Relaxed structures: CoSnF6

In CoSnF6, every Co atom was replaced by Mg, Fe or Zn. Each began in the structure of CoSnF6, and the atoms and the lattice relaxed within its symmetry.

CoSnF6 (R-3), spin-polarized, relaxed in r2SCAN+rVV10 (our DFT code):
{"group": "R-3", "cell": {"a": 5.039, "c": 13.871}, "sites": [["Co", "3a", 0, 0, 0], ["F", "18f", 0.0048, 0.3566, 0.249], ["Sn", "3b", 0, 0, 0.5]]}

MgSnF6 (R-3), relaxed in r2SCAN+rVV10 (our DFT code):
{"group": "R-3", "cell": {"a": 5.046, "c": 13.809}, "sites": [["F", "18f", 0.0001, 0.3683, 0.7504], ["Mg", "3a", 0, 0, 0], ["Sn", "3b", 0, 0, 0.5]]}

MgSnF6 (R-3), relaxed in vdW-DF (SIESTA):
{"group": "R-3", "cell": {"a": 5.089, "c": 14.204}, "sites": [["F", "18f", 0.0004, 0.3515, 0.75], ["Mg", "3a", 0, 0, 0], ["Sn", "3b", 0, 0, 0.5]]}

FeSnF6 (R-3), spin-polarized, relaxed in r2SCAN+rVV10 (our DFT code):
{"group": "R-3", "cell": {"a": 5.053, "c": 14.149}, "sites": [["F", "18f", 0.0045, 0.3581, 0.2481], ["Fe", "3a", 0, 0, 0], ["Sn", "3b", 0, 0, 0.5]]}

FeSnF6 (R-3), spin-polarized, relaxed in vdW-DF (SIESTA):
{"group": "R-3", "cell": {"a": 5.107, "c": 14.519}, "sites": [["F", "18f", 0.0046, 0.6592, 0.7495], ["Fe", "3a", 0, 0, 0], ["Sn", "3b", 0, 0, 0.5]]}

ZnSnF6 (R-3), relaxed in r2SCAN+rVV10 (our DFT code):
{"group": "R-3", "cell": {"a": 5.009, "c": 13.982}, "sites": [["F", "18f", 0.0033, 0.6463, 0.2488], ["Sn", "3b", 0, 0, 0.5], ["Zn", "3a", 0, 0, 0]]}

ZnSnF6 (R-3), relaxed in vdW-DF (SIESTA):
{"group": "R-3", "cell": {"a": 5.09, "c": 14.288}, "sites": [["F", "18f", 0.0046, 0.6613, 0.2493], ["Sn", "3b", 0, 0, 0.5], ["Zn", "3a", 0, 0, 0]]}
